Relaxed structures: Mg5ZnO6

The amount of Au in Mg5ZnO6 was varied, by putting it in place of one Mg atom (site 3 of 3) in cells of 36, 24 and 12 atoms. In each cell the atoms and the lattice relaxed.

Au substituting for Mg (site 3 of 3) in Mg5ZnO6 (C2/m), 6.67% Au, spin-polarized, relaxed in PBEsol (VASP):
{"group": "P-1", "cell": {"a": 6.709, "b": 7.931, "c": 7.967, "alpha": 110.16, "beta": 94.41, "gamma": 114.73}, "sites": [["Au", "1h", 0.5, 0.5, 0.5], ["Mg", "2i", 0.1624, 0.0518, 0.3841], ["Mg", "2i", 0.1653, 0.3915, 0.7211], ["Mg", "2i", 0.1673, 0.724, 0.0546], ["Mg", "2i", 0.3297, 0.4408, 0.1059], ["Mg", "2i", 0.3308, 0.1073, 0.7809], ["Mg", "2i", 0.3314, 0.7791, 0.4448], ["Mg", "2i", 0.4954, 0.1638, 0.1642], ["O", "2i", 0.0812, 0.8612, 0.5278], ["O", "2i", 0.0861, 0.2029, 0.8551], ["O", "2i", 0.0874, 0.5293, 0.1938], ["O", "2i", 0.2247, 0.2208, 0.2204], ["O", "2i", 0.2444, 0.5919, 0.5908], ["O", "2i", 0.2616, 0.916, 0.917], ["O", "2i", 0.4143, 0.2973, 0.6435], ["O", "2i", 0.416, 0.9735, 0.3068], ["O", "2i", 0.418, 0.6393, 0.9708], ["Zn", "1a", 0, 0, 0], ["Zn", "2i", 0.0021, 0.3266, 0.3254]]}

Au substituting for Mg (site 3 of 3) in Mg5ZnO6 (C2/m), 10% Au, spin-polarized, relaxed in PBEsol (VASP):
{"group": "P-1", "cell": {"a": 6.09, "b": 6.726, "c": 6.728, "alpha": 95.98, "beta": 103.37, "gamma": 115.44}, "sites": [["Au", "1e", 0.5, 0.5, 0], ["Mg", "1c", 0, 0.5, 0], ["Mg", "2i", 0.005, 0.8372, 0.3294], ["Mg", "2i", 0.2409, 0.3276, 0.3259], ["Mg", "2i", 0.2488, 0.6686, 0.6631], ["Mg", "2i", 0.4998, 0.1649, 0.666], ["O", "2i", 0.0752, 0.2279, 0.9993], ["O", "2i", 0.1228, 0.582, 0.3304], ["O", "2i", 0.1286, 0.9204, 0.6593], ["O", "2i", 0.3673, 0.4127, 0.6514], ["O", "2i", 0.3722, 0.7563, 0.9999], ["O", "2i", 0.3836, 0.091, 0.3393], ["Zn", "2i", 0.2569, 0.017, 0.9996]]}

Au substituting for Mg (site 3 of 3) in Mg5ZnO6 (C2/m), 20% Au, relaxed in PBEsol (VASP):
12
Lattice="0 3.0753 0 -1.4491 0 6.1328 6.5265 -1.5377 -0.0838" pbc="T T T"
Zn 0 0 0
O 2.143 0 0.522
Mg 4.148 0 0.915
O 6.221 0 1.176
Mg 1.68 1.538 1.958
O 3.709 1.538 2.518
Au -0.725 0 3.066
O 1.368 0 3.531
Mg 3.398 0 4.091
O -1.144 1.538 4.873
Mg 0.93 1.538 5.133
O 2.934 1.538 5.527
